Monoclinic Sn2Si5C5 from first principles

This crystal was built from Ge2Si5C5 (Cm; itself made from C by substitution) by replacing Ge by Sn.

How was it computed?
The geometry is from r2SCAN (our DFT code, 500 eV cutoff) under symmetry constraints. Values from the machine-learned potential PET-OMat-S follow a separate relaxation.

Computing times, on virtual CPUs of a shared Intel Xeon (Granite Rapids) server
Method | k-points | One run
r2SCAN (our DFT code) | 11×11×11 | 3.3 min on 12 CPUs
r2SCAN (VASP) | 11×11×11 | not given
r2SCAN (our DFT code, second run) | 11×11×11 | 2.7 min on 4 CPUs
PET-OMat-S | n/a | under 1 s on 1 CPU
One run is the wall time to compute the 12-atom cell from scratch, at fixed geometry with those k-points, plus any analysis of its bands, orbitals and charges, which differs between methods.

The cell's proportions changed by 25% as it relaxed. A machine-learned potential finds that this structure, once disturbed, distorts and gains at least 51 meV per atom. The formation energy's elemental references include diamond-cubic C. The density of states is a broadened average over interpolated bands, and can be 20% or more from the value at the Fermi level itself.

Where are the atoms?
The crystal is monoclinic, Cm (No. 8), with a = 16.900 Å, b = 2.916 Å, c = 10.332 Å, β = 120.6°. Its sites are C 2a (0.9771, 0, 0.7780), 2a (0.1992, 0, 0.3231), 2a (0.1947, 0, 0.8152), 2a (0.5163, 0, 0.7825), 2a (0.7078, 0, 0.0646); Si 2a (0.6929, 0, 0.2241), 2a (0.8849, 0, 0.8281), 2a (0.2455, 0, 0.6964), 2a (0.1445, 0, 0.4355), 2a (0.6422, 0, 0.8511); Sn 2a (0.4914, 0, 0.1349), 2a (0.3035, 0, 0.0666).

What does the calculation predict?
Property | Method and value
Formation energy (eV/atom) | r2SCAN gives 0.656, PET-OMat-S gives 0.630
Volume per atom (Å³) | r2SCAN gives 18.26, PET-OMat-S gives 18.24
Density of states within 0.4 eV of E_F (states/eV per atom) | r2SCAN gives 0.18

It has no band gap in r2SCAN, and the states at the Fermi level are mainly Si p and C p.

What is known of its stability?
At 0 K, PET-OMat-S finds it unstable, with imaginary vibration at the zone centre (down to 211i cm⁻¹). In r2SCAN it is unstable against its elements.